Relaxed structures: NaCuH2S2

In NaCuH2S2, every S atom was replaced by O, Se or Te. Each began in the structure of NaCuH2S2, and the atoms and the lattice relaxed within its symmetry.

NaCuH2S2 (Pccm), unstable to distortion according to a learned potential, relaxed in PBE+D3(BJ) (VASP) (doubtful: it relaxed to a cell whose proportions differ from the given one's by over 8%):
{"group": "Pccm", "cell": {"a": 4.372, "b": 6.573, "c": 6.448}, "sites": [["Cu", "2h", 0.5, 0.5, 0.25], ["H", "4q", 0.0287, 0.351, 0], ["Na", "2e", 0, 0, 0.25], ["S", "4q", 0.2678, 0.2861, 0.5]]}

NaCuH2S2 (Pccm), unstable to distortion according to a learned potential, relaxed in WC (SIESTA) (doubtful: it relaxed to a cell whose proportions differ from the given one's by over 8%):
{"group": "Pccm", "cell": {"a": 4.328, "b": 6.723, "c": 6.402}, "sites": [["Cu", "2h", 0.5, 0.5, 0.25], ["H", "4q", 0.0409, 0.3584, 0], ["Na", "2e", 0, 0, 0.25], ["S", "4q", 0.2642, 0.2918, 0.5]]}

NaCuH2O2 (Pccm), unstable to distortion according to a learned potential, relaxed in PBE+D3(BJ) (VASP) (doubtful: it relaxed to a cell whose proportions differ from the given one's by over 8%):
{"group": "Pccm", "cell": {"a": 2.946, "b": 5.84, "c": 6.263}, "sites": [["Cu", "2f", 0.5, 0, 0.25], ["H", "4q", 0.0123, 0.1832, 0.5], ["Na", "2g", 0, 0.5, 0.25], ["O", "4q", 0.3044, 0.2387, 0]]}

NaCuH2O2 (Pccm), unstable to distortion according to a learned potential, relaxed in r2SCAN (VASP) (doubtful: it relaxed to a cell whose proportions differ from the given one's by over 8%):
{"group": "Pccm", "cell": {"a": 2.963, "b": 5.839, "c": 6.212}, "sites": [["Cu", "2f", 0.5, 0, 0.25], ["H", "4q", 0.0092, 0.1856, 0.5], ["Na", "2g", 0, 0.5, 0.25], ["O", "4q", 0.3042, 0.238, 0]]}

NaCuH2Se2 (Pccm), unstable to distortion according to a learned potential, relaxed in r2SCAN (VASP) (doubtful: it relaxed to a cell whose proportions differ from the given one's by over 8%):
{"group": "Pccm", "cell": {"a": 4.973, "b": 6.821, "c": 6.664}, "sites": [["Cu", "2h", 0.5, 0.5, 0.25], ["H", "4q", 0.0052, 0.3539, 0], ["Na", "2e", 0, 0, 0.25], ["Se", "4q", 0.2762, 0.2824, 0.5]]}

NaCuH2Te2 (Pccm), unstable to distortion according to a learned potential, relaxed in r2SCAN (VASP):
{"group": "Pccm", "cell": {"a": 6.426, "b": 6.66, "c": 6.884}, "sites": [["Cu", "2h", 0.5, 0.5, 0.25], ["H", "4q", 0.4323, 0.0854, 0], ["Na", "2e", 0, 0, 0.25], ["Te", "4q", 0.2765, 0.2903, 0]]}

NaCuH2Te2 (Pccm), unstable to distortion according to a learned potential, relaxed in WC (SIESTA):
{"group": "Pccm", "cell": {"a": 6.191, "b": 6.531, "c": 6.985}, "sites": [["Cu", "2h", 0.5, 0.5, 0.25], ["H", "4q", 0.4461, 0.0828, 0], ["Na", "2e", 0, 0, 0.25], ["Te", "4q", 0.2737, 0.295, 0]]}

NaCuH2Se2 (Pccm), held on the lattice of NaCuH2S2, relaxed in PBE (GPAW):
{"group": "Pccm", "cell": {"a": 4.839, "b": 6.539, "c": 6.476}, "sites": [["Cu", "2h", 0.5, 0.5, 0.25], ["H", "4q", 0.0199, 0.3501, 0], ["Na", "2e", 0, 0, 0.25], ["Se", "4q", 0.2738, 0.2758, 0.5]]}

NaCuH2Se2 (Pccm), held on the lattice of NaCuH2S2, relaxed in PBE+D3(BJ) (VASP) (doubtful: it relaxed to a cell whose proportions differ from the given one's by over 8%):
{"group": "Pccm", "cell": {"a": 4.376, "b": 6.573, "c": 6.447}, "sites": [["Cu", "2h", 0.5, 0.5, 0.25], ["H", "4q", 0.0609, 0.3436, 0], ["Na", "2e", 0, 0, 0.25], ["Se", "4q", 0.268, 0.276, 0.5]]}

NaCuH2Se2 (Pccm), held on the lattice of NaCuH2S2, relaxed in r2SCAN (VASP):
{"group": "Pccm", "cell": {"a": 4.675, "b": 6.558, "c": 6.379}, "sites": [["Cu", "2h", 0.5, 0.5, 0.25], ["H", "4q", 0.0324, 0.344, 0], ["Na", "2e", 0, 0, 0.25], ["Se", "4q", 0.2711, 0.2763, 0.5]]}
